Computed properties of ZrSi4C5 (P3m1)

ZrSi4C5 was modelled from SnSi4C5 (P3m1; itself made from SiC by substitution) by replacing Sn by Zr.

Structure relaxed by PBEsol in the program VASP. Also run on that structure: the hybrid HSE06@PBE (GPAW). Relaxed separately: the machine-learned potential PET-OMAD-S.

Computing times, on virtual CPUs of a shared server
Method | k-points | One run
PBEsol (VASP) | 13×13×3 | not given
HSE06@PBE (GPAW) | 7×7×2 | 3.9 min on 2 CPUs
PET-OMAD-S | n/a | under 1 s on 1 CPU
One run is the wall time to compute the 10-atom cell from scratch, at fixed geometry with those k-points, plus any analysis of its bands, orbitals and charges, which differs between methods.

A machine-learned potential finds that this structure, once disturbed, distorts and gains at least 67 meV per atom. The formation energy's elemental references include diamond-cubic C.

The crystal is trigonal (P3m1). Its primitive cell in extended XYZ format, in Å:
10
Lattice="3.1648 0 0 -1.5824 2.7408 0 0 0 13.1712" pbc="T T T"
C 0 0 12.788
C 1.582 0.914 4.608
C 0 1.827 2.108
C 0 0 7.112
C 0 1.827 9.569
Si 0 0 5.208
Si 0 1.827 0.195
Si 1.582 0.914 2.704
Si 0 1.827 7.717
Zr 0 0 10.555

Zr has 4 C at 2.08 to 2.23 Å; Si has 4 C at 1.85 to 1.92 Å.

Band gap (eV): PBEsol gives 0.58, HSE06@PBE gives 1.37
Formation energy (eV/atom): PBEsol gives −0.110, PET-OMAD-S gives −0.110
Volume per atom (Å³): PBEsol gives 11.42, PET-OMAD-S gives 11.45
Highest TO phonon at Γ (cm⁻¹): PBEsol gives 905, PET-OMAD-S gives 878

In PBEsol the gap is direct; the valence edge is mainly C p; the conduction edge is mainly Zr d. The tight-binding model GFN1-xTB disagrees on the volume per atom, giving 12.36 Å³.

At 0 K, PBEsol finds no imaginary vibration at the zone centre, though PET-OMAD-S finds it unstable, with imaginary vibration at the zone centre (down to 34i cm⁻¹).